Crystal record: Zr5VC6 (C2/m)

Zr5VC6 was built from Hf5TaC6 (C2/m) by replacing Ta by V, then replacing Hf by Zr.

How was it computed?
VASP relaxed the cell in r2SCAN, with PBE PAW potentials (C, V_sv, Zr_sv), a 520 eV cutoff, Gaussian smearing of 0.1 eV. A copy was also relaxed with PBEsol (VASP), the machine-learned potential SevenNet-0 and LAK (VASP).

Computing times, on virtual CPUs of a shared Intel Xeon server
Method | k-points | One run
r2SCAN (VASP) | 7×7×6 | 2.5 min on 8 CPUs
PBEsol (VASP) | 7×7×6 | 1.8 min on 6 CPUs
LAK (VASP) | 7×7×6 | 2.8 min on 12 CPUs
OFR2 (VASP) | 7×7×6 | 3.3 min on 6 CPUs
SevenNet-0 | n/a | under 1 s on 1 CPU
One run is the wall time to compute the 12-atom cell from scratch, at fixed geometry with those k-points, plus any analysis of its bands, orbitals and charges, which differs between methods.

The formation energy's elemental references include diamond-cubic C. Optical values are for the mean permittivity over polarisations, from direct transitions, broadened by 0.1 eV or more, and lack excitons, local fields and phonons. They have a k-mesh of their own (10×10×8), which can leave them a few per cent off. Free electrons have Gaussian fillings of 0.2 eV here, and an assumed damping of 0.1 eV. In tests on known metals, the reflectance of orange or red light was typically 5 points off, but up to 30 in coloured ones such as copper and gold. In tests on known crystals, the index and extinction at 193 nm were typically 0.1 off, and at times 0.6.

Where are the atoms?
The crystal is monoclinic (C2/m). Its primitive cell in extended XYZ format, in Å:
12
Lattice="2.8339 -4.9096 -0.0002 2.8339 4.9096 -0.0002 -1.8914 0 5.343" pbc="T T T"
C 0.06 0 3.974
C 3.716 0 1.369
C 2.8 -1.582 3.961
C 0.976 1.582 1.381
C 0.976 -1.582 1.381
C 2.8 1.582 3.961
Zr 0 0 0
Zr 2.834 -1.632 0
Zr 2.834 1.632 0
Zr 1.888 -3.276 2.671
Zr 1.888 3.276 2.671
V 1.888 0 2.671

What does the calculation predict?
Property | r2SCAN | PBEsol | SevenNet-0 | LAK
Formation energy (eV/atom) | −0.912 | −0.788 | −0.710 | −0.815
Volume per atom (Å³) | 12.39 | 12.08 | 12.61 | 12.65
Reflectance at 589 nm (%) | 45.4 | 47.0 | n/a | n/a
Refractive index at 589 nm | 3.73 | 3.84 | n/a | n/a
Extinction coefficient at 193 nm | 2.05 | 2.17 | n/a | n/a
Bulk modulus (GPa) | n/a | n/a | 252 | n/a

It has no band gap in r2SCAN, and the states at the Fermi level are mainly V d, Zr d and C p.

What is known of its stability?
At 0 K, SevenNet-0 finds no imaginary vibration at the zone centre.